Relaxed structures: Ni2GeSi

Films of Ni2GeSi with (010) faces were cut to different thicknesses. Each has the bulk's composition, and bare surfaces. Indices refer to the conventional cell of the ordered crystal (P21/m). The in-plane lattice was held at the bulk's, and all atoms relaxed.

The (010) surface of Ni2GeSi (P21/m), 3.4 Å film, relaxed in PBE (Quantum ESPRESSO):
8
Lattice="5.7688 0 0 -0.0071 5.295 0 0 0 14.7002" pbc="T T F"
Ge 5.766 1.326 5.801
Si 2.879 3.977 6.7
Ni 4.532 2.649 7.349
Ni 1.222 5.293 7.346
Ni 4.54 0.002 7.354
Ni 1.23 2.646 7.352
Si 2.882 1.318 8
Ge -0.004 3.969 8.899

The (010) surface of Ni2GeSi (P21/m), 6.8 Å film, relaxed in PBE (Quantum ESPRESSO):
16
Lattice="5.7688 0 0 -0.0071 5.295 0 0 0 18.1005" pbc="T T F"
Ge 5.297 1.719 6.42
Ni 1.791 2.555 6.673
Si 3.181 4.345 6.686
Ni 1.121 5.283 6.699
Ni 4.598 0.045 8.16
Si 2.418 0.999 8.239
Ni 3.93 2.697 8.182
Ge 0.447 3.645 8.217
Ge 5.315 1.65 9.884
Ni 1.832 2.599 9.919
Si 3.344 4.296 9.862
Ni 1.164 5.25 9.94
Ni 4.641 0.012 11.402
Si 2.581 0.95 11.415
Ni 3.97 2.74 11.427
Ge 0.465 3.577 11.681
